Computed properties of Cs4CuAu2Ag (Pmm2)

Cs4CuAu2Ag was modelled from Cs4Au3Ag (Pmm2) by replacing 33.3% of the Au by Cu in an ordered pattern.

How was it computed?
Our DFT code relaxed the cell in r2SCAN, with our DFT code's soft PAW datasets, plane waves to 500 eV, Gaussian smearing of 0.1 eV. A copy was also relaxed with the hybrid HSE06 (our DFT code) and PBEsol (our DFT code).

Computing times, on virtual CPUs of a shared AMD EPYC server
Method | k-points | One run
r2SCAN (our DFT code) | 8×8×3 | 3.2 min on 1 CPU
PBEsol (our DFT code) | 8×8×3 | 1.7 min on 1 CPU
SCAN+rVV10 (VASP) | 8×8×3 | not given
r2SCAN+SOC (our DFT code) | 8×8×3 | 2.5 min on 4 CPUs
HISS (our DFT code) | 8×8×3 | 88 s on 12 CPUs
HSE06 (our DFT code) | 8×8×3 | 76 s on 12 CPUs
One run is the wall time to compute the 8-atom cell from scratch, at fixed geometry with those k-points, plus any analysis of its bands, orbitals and charges, which differs between methods.

HSE06 tends to make a metal's bands too wide and its moments too large, so a GGA is often nearer to measurement. The density of states is a broadened average over interpolated bands, and can be 20% or more from the value at the Fermi level itself.

Where are the atoms?
{"space_group": "Pmm2 (No. 25)", "abc_angstrom": [4.918, 5.288, 12.581], "angles": [90, 90, 90], "sites": [["Ag", "1a", 0, 0, 0.6867], ["Cs", "1a", 0, 0, 0.9949], ["Cs", "1b", 0, 0.5, 0.4882], ["Cs", "1c", 0.5, 0, 0.2814], ["Cs", "1d", 0.5, 0.5, 0.7824], ["Cu", "1b", 0, 0.5, 0.1608], ["Au", "1c", 0.5, 0, 0.5788], ["Au", "1d", 0.5, 0.5, 0.1046]]}

What does the calculation predict?
Property | Method and value
Formation energy (eV/atom) | r2SCAN gives −0.096, HSE06 gives −0.048, PBEsol gives −0.008
Volume per atom (Å³) | r2SCAN gives 40.90, HSE06 gives 43.41, PBEsol gives 38.64
Bulk modulus (GPa) | PBEsol gives 13
Density of states within 0.4 eV of E_F (states/eV per atom) | r2SCAN gives 0.24, HSE06 gives 0.20, PBEsol gives 0.29

It has no band gap in r2SCAN. It has none in HISS or HSE06 either. Local-orbital rev-vdW-DF2 in the program CP2K has no result, as its relaxation didn't settle in 14 steps.

What is known of its stability?
At 0 K, r2SCAN finds no imaginary vibration at the zone centre. Its r2SCAN energy of mixing from Cs4Au3Ag and Cs4Cu3Ag in the Pmm2 structure is −11 meV/atom.